Relaxed structures: TaTiSi2

Films of TaTiSi2 with (100) faces were cut to different thicknesses. Each has the bulk's composition, and bare surfaces. Indices refer to the conventional cell of the ordered crystal (Cmmm). The in-plane lattice was held at the bulk's, and all atoms relaxed.

The (100) surface of TaTiSi2 (Cmmm), 3.6 Å film, relaxed in PBE (VASP):
8
Lattice="7.5399 0 0 0 4.5597 0 0 0 14.7856" pbc="T T F"
Ti 3.77 2.511 6.441
Si 1.939 0.231 6.568
Si 5.601 0.231 6.568
Ta 0 2.511 6.564
Ta 0 0.231 8.222
Si 1.939 2.511 8.218
Si 5.601 2.511 8.218
Ti 3.77 0.231 8.345

The (100) surface of TaTiSi2 (Cmmm), 5.4 Å film, relaxed in PBE (VASP):
12
Lattice="7.5399 0 0 0 4.5597 0 0 0 16.5712" pbc="T T F"
Si 1.888 0.231 6.431
Si 5.652 0.231 6.431
Ti 3.77 2.511 6.518
Ta 0 2.511 6.592
Ta 0 0.231 8.286
Ti 3.77 0.231 8.286
Si 1.947 2.511 8.286
Si 5.593 2.511 8.286
Ta 0 2.511 9.979
Si 1.888 0.231 10.14
Si 5.652 0.231 10.14
Ti 3.77 2.511 10.054

The (100) surface of TaTiSi2 (Cmmm), 7.1 Å film, relaxed in PBE (VASP):
16
Lattice="7.5399 0 0 0 4.5597 0 0 0 18.3569" pbc="T T F"
Si 1.874 0.231 6.447
Si 5.666 0.231 6.447
Ti 3.77 2.511 6.46
Ta 0 2.511 6.582
Si 1.951 2.511 8.226
Si 5.588 2.511 8.226
Ta 0 0.231 8.331
Ti 3.77 0.231 8.315
Ta 0 2.511 10.026
Ti 3.77 2.511 10.041
Si 1.951 0.231 10.131
Si 5.588 0.231 10.131
Ta 0 0.231 11.775
Ti 3.77 0.231 11.897
Si 1.874 2.511 11.91
Si 5.666 2.511 11.91

The (100) surface of TaTiSi2 (Cmmm), 8.9 Å film, relaxed in PBE (VASP):
20
Lattice="7.5399 0 0 0 4.5597 0 0 0 20.1425" pbc="T T F"
Si 1.872 0.231 6.452
Si 5.668 0.231 6.452
Ti 3.77 2.511 6.479
Ta 0 2.511 6.588
Si 1.944 2.511 8.237
Si 5.596 2.511 8.237
Ta 0 0.231 8.337
Ti 3.77 0.231 8.281
Si 1.951 0.231 10.071
Si 5.588 0.231 10.071
Ta 0 2.511 10.071
Ti 3.77 2.511 10.071
Ta 0 0.231 11.806
Ti 3.77 0.231 11.862
Si 1.944 2.511 11.906
Si 5.596 2.511 11.906
Ta 0 2.511 13.554
Si 1.872 0.231 13.69
Si 5.668 0.231 13.69
Ti 3.77 2.511 13.664
